Relaxed structures: AlGaNP

Shear strain was applied to AlGaNP between [001] and [100]. The strain is the decrease of the right angle between them, in hundredths of a radian. Indices refer to the conventional cell of the ordered crystal (Pm). On the hexagonal axes of the simpler crystal in which Ga and Al aren't told apart, [001] is of the type <0001> and [100] is of the type <10-10>. Only the atoms relaxed in the strained cells.

AlGaNP (Pm), relaxed in PBE:
{"group": "Pm", "cell": {"a": 6.11, "b": 3.514, "c": 17.591, "beta": 90.02}, "sites": [["Al", "1a", 0.6915, 0, 0.8132], ["Al", "1a", 0.6974, 0, 0.3427], ["Al", "1b", 0.526, 0.5, 0.4792], ["Al", "1b", 0.5302, 0.5, 0.0085], ["Al", "1b", 0.8577, 0.5, 0.6765], ["Al", "1b", 0.8606, 0.5, 0.1472], ["Ga", "1a", 0.0199, 0, 0.0057], ["Ga", "1a", 0.0326, 0, 0.4843], ["Ga", "1a", 0.3625, 0, 0.1495], ["Ga", "1a", 0.3643, 0, 0.6711], ["Ga", "1b", 0.1921, 0.5, 0.3382], ["Ga", "1b", 0.1996, 0.5, 0.817], ["N", "1a", 0.0161, 0, 0.1191], ["N", "1a", 0.3703, 0, 0.7842], ["N", "1a", 0.6821, 0, 0.4502], ["N", "1b", 0.2034, 0.5, 0.4513], ["N", "1b", 0.5387, 0.5, 0.1161], ["N", "1b", 0.8474, 0.5, 0.7841], ["P", "1a", 0.0247, 0, 0.6188], ["P", "1a", 0.3671, 0, 0.2831], ["P", "1a", 0.6878, 0, 0.9476], ["P", "1b", 0.1966, 0.5, 0.9515], ["P", "1b", 0.5333, 0.5, 0.6135], ["P", "1b", 0.8573, 0.5, 0.2826]]}

AlGaNP (Pm), +0.75% shear strain between [001] and [100], relaxed in PBE:
{"group": "Pm", "cell": {"a": 6.109, "b": 3.514, "c": 17.591, "beta": 90.42}, "sites": [["Al", "1a", 0.5254, 0, 0.5208], ["Al", "1a", 0.5304, 0, 0.9915], ["Al", "1a", 0.8578, 0, 0.3236], ["Al", "1a", 0.86, 0, 0.8528], ["Al", "1b", 0.6909, 0.5, 0.1867], ["Al", "1b", 0.6975, 0.5, 0.6574], ["Ga", "1a", 0.1923, 0, 0.6618], ["Ga", "1a", 0.1991, 0, 0.1829], ["Ga", "1b", 0.02, 0.5, 0.9944], ["Ga", "1b", 0.032, 0.5, 0.5156], ["Ga", "1b", 0.3619, 0.5, 0.8504], ["Ga", "1b", 0.3647, 0.5, 0.329], ["N", "1a", 0.2029, 0, 0.5487], ["N", "1a", 0.5383, 0, 0.8839], ["N", "1a", 0.8468, 0, 0.2159], ["N", "1b", 0.0155, 0.5, 0.881], ["N", "1b", 0.3699, 0.5, 0.2158], ["N", "1b", 0.6814, 0.5, 0.5498], ["P", "1a", 0.1976, 0, 0.0485], ["P", "1a", 0.5344, 0, 0.3865], ["P", "1a", 0.8583, 0, 0.7174], ["P", "1b", 0.0257, 0.5, 0.3811], ["P", "1b", 0.368, 0.5, 0.7169], ["P", "1b", 0.6888, 0.5, 0.0523]]}

AlGaNP (Pm), +1.5% shear strain between [001] and [100], relaxed in PBE:
{"group": "Pm", "cell": {"a": 6.109, "b": 3.514, "c": 17.591, "beta": 90.85}, "sites": [["Al", "1a", 0.5248, 0, 0.5208], ["Al", "1a", 0.5306, 0, 0.9915], ["Al", "1a", 0.8578, 0, 0.3236], ["Al", "1a", 0.8593, 0, 0.8528], ["Al", "1b", 0.6903, 0.5, 0.1867], ["Al", "1b", 0.6976, 0.5, 0.6575], ["Ga", "1a", 0.1926, 0, 0.6618], ["Ga", "1a", 0.1986, 0, 0.1829], ["Ga", "1b", 0.0202, 0.5, 0.9944], ["Ga", "1b", 0.0315, 0.5, 0.5155], ["Ga", "1b", 0.3612, 0.5, 0.8504], ["Ga", "1b", 0.365, 0.5, 0.329], ["N", "1a", 0.2025, 0, 0.5487], ["N", "1a", 0.5378, 0, 0.8839], ["N", "1a", 0.8461, 0, 0.2159], ["N", "1b", 0.0148, 0.5, 0.881], ["N", "1b", 0.3695, 0.5, 0.2158], ["N", "1b", 0.6808, 0.5, 0.5499], ["P", "1a", 0.1985, 0, 0.0485], ["P", "1a", 0.5355, 0, 0.3866], ["P", "1a", 0.8593, 0, 0.7174], ["P", "1b", 0.0266, 0.5, 0.3811], ["P", "1b", 0.3688, 0.5, 0.7169], ["P", "1b", 0.6898, 0.5, 0.0523]]}

AlGaNP (Pm), +2.25% shear strain between [001] and [100], relaxed in PBE:
{"group": "Pm", "cell": {"a": 6.109, "b": 3.514, "c": 17.592, "beta": 91.28}, "sites": [["Al", "1a", 0.5242, 0, 0.5209], ["Al", "1a", 0.5308, 0, 0.9915], ["Al", "1a", 0.8578, 0, 0.3236], ["Al", "1a", 0.8587, 0, 0.8528], ["Al", "1b", 0.6897, 0.5, 0.1867], ["Al", "1b", 0.6977, 0.5, 0.6575], ["Ga", "1a", 0.1928, 0, 0.6618], ["Ga", "1a", 0.1982, 0, 0.1829], ["Ga", "1b", 0.0203, 0.5, 0.9944], ["Ga", "1b", 0.0309, 0.5, 0.5155], ["Ga", "1b", 0.3606, 0.5, 0.8504], ["Ga", "1b", 0.3654, 0.5, 0.329], ["N", "1a", 0.202, 0, 0.5487], ["N", "1a", 0.5374, 0, 0.8839], ["N", "1a", 0.8454, 0, 0.2159], ["N", "1b", 0.0142, 0.5, 0.881], ["N", "1b", 0.3691, 0.5, 0.2158], ["N", "1b", 0.68, 0.5, 0.5499], ["P", "1a", 0.1994, 0, 0.0485], ["P", "1a", 0.5365, 0, 0.3867], ["P", "1a", 0.8603, 0, 0.7174], ["P", "1b", 0.0275, 0.5, 0.381], ["P", "1b", 0.3697, 0.5, 0.717], ["P", "1b", 0.6907, 0.5, 0.0523]]}
